Relaxed structures: WMoO4

Sheets with different numbers of (100) layers were taken from layered WMoO4, stacked as in the bulk. Indices refer to the conventional cell of the ordered crystal (Cm). On the hexagonal axes of the simpler crystal in which Mo and W aren't told apart, (100) is of the type {0001}. Each sheet stands free in vacuum, and its atoms and in-plane lattice relaxed.

A sheet of WMoO4 (Cm), 1 layer, relaxed in PBE+D3(BJ) (VASP):
6
Lattice="4.8944 0 0 0 2.8255 0 0 0 15.4646" pbc="T T F"
O 3.275 0 6.497
O 0.804 1.413 6.498
W 4.886 0 7.732
Mo 2.456 1.413 7.732
O 3.275 0 8.968
O 0.804 1.413 8.967

A sheet of WMoO4 (Cm), 2 layers, relaxed in PBE+D3(BJ) (VASP):
12
Lattice="4.8932 0 0 0 2.8248 0 0 0 20.4442" pbc="T T F"
O 3.272 0 6.472
O 0.801 1.412 6.473
W 4.882 0 7.708
Mo 2.453 1.412 7.708
O 3.272 0 8.94
O 0.801 1.412 8.94
O 4.881 0 11.505
O 2.459 1.412 11.504
Mo 1.64 0 12.736
W 4.069 1.412 12.737
O 4.881 0 13.972
O 2.459 1.412 13.972
